Crystal record: Cs2TlCl5 (I4mm)

The starting structure is a calculated one from the Alexandria database (agm003471609).

HSE06: hybrid DFT (VASP), gave the structure
r2SCAN: meta-GGA DFT (VASP), relaxed for itself
PET-OMat-S: machine-learned potential, relaxed for itself

Computing times, on virtual CPUs of a shared Intel Xeon server
Method | k-points | One run
HSE06 (VASP) | 2×2×2 | 4.2 min on 1 CPU
r2SCAN (VASP) | 4×4×4 | 3.4 min on 1 CPU
LAK (VASP) | 4×4×4 | 2.9 min on 2 CPUs
r2SCAN0 (VASP) | 2×2×2 | 1.8 min on 4 CPUs
PET-OMat-S | n/a | under 1 s on 1 CPU
One run is the wall time to compute the 8-atom cell from scratch, at fixed geometry with those k-points, plus any analysis of its bands, orbitals and charges, which differs between methods. Semilocal runs correct the energies, forces and stresses of HSE06 (VASP) and r2SCAN0 (VASP) for a coarse k-mesh, and a single run's time leaves them out.

Spin-orbit coupling is left out of the properties listed below, though the crystal holds Tl. The HSE06 k-mesh is coarse, which can put its gap about 0.05 eV off.

data_Cs2TlCl5
_symmetry_space_group_name_H-M 'I4mm'
_symmetry_Int_Tables_number 107
_cell_length_a 7.91
_cell_length_b 7.91
_cell_length_c 9.865
_cell_angle_alpha 90
_cell_angle_beta 90
_cell_angle_gamma 90
loop_
_atom_site_label
_atom_site_fract_x
_atom_site_fract_y
_atom_site_fract_z
Cl1 0 0 0.04
Cl2 0.2772 0.2772 0.2387
Cs1 0 0.5 0.0006
Tl1 0 0 0.7912

At 0 K, PBEsol in the program VASP finds a vibration that is very soft or unstable, though PBEsol in the program GPAW finds no imaginary vibration at the zone centre.

Property | HSE06 | r2SCAN | PET-OMat-S
Band gap (eV) | 3.62 | 2.63 | n/a
Formation energy (eV/atom) | −1.474 | −1.620 | −1.571
Volume per atom (Å³) | 38.58 | 36.98 | 39.65
Harmonic-mean electron mass (m_e) | 0.713 | 0.697 | n/a
Harmonic-mean hole mass (m_e) | 2.79 | 2.30 | n/a
Highest TO phonon at Γ (cm⁻¹) | n/a | n/a | 261

In HSE06 the gap is indirect; the conduction edge is mainly Tl s and Cl p. HLE16 in the program VASP disagrees on the harmonic-mean electron mass, giving 1.329 m_e. Local-orbital LDA in the program SIESTA disagrees on the volume per atom, giving 32.03 Å³.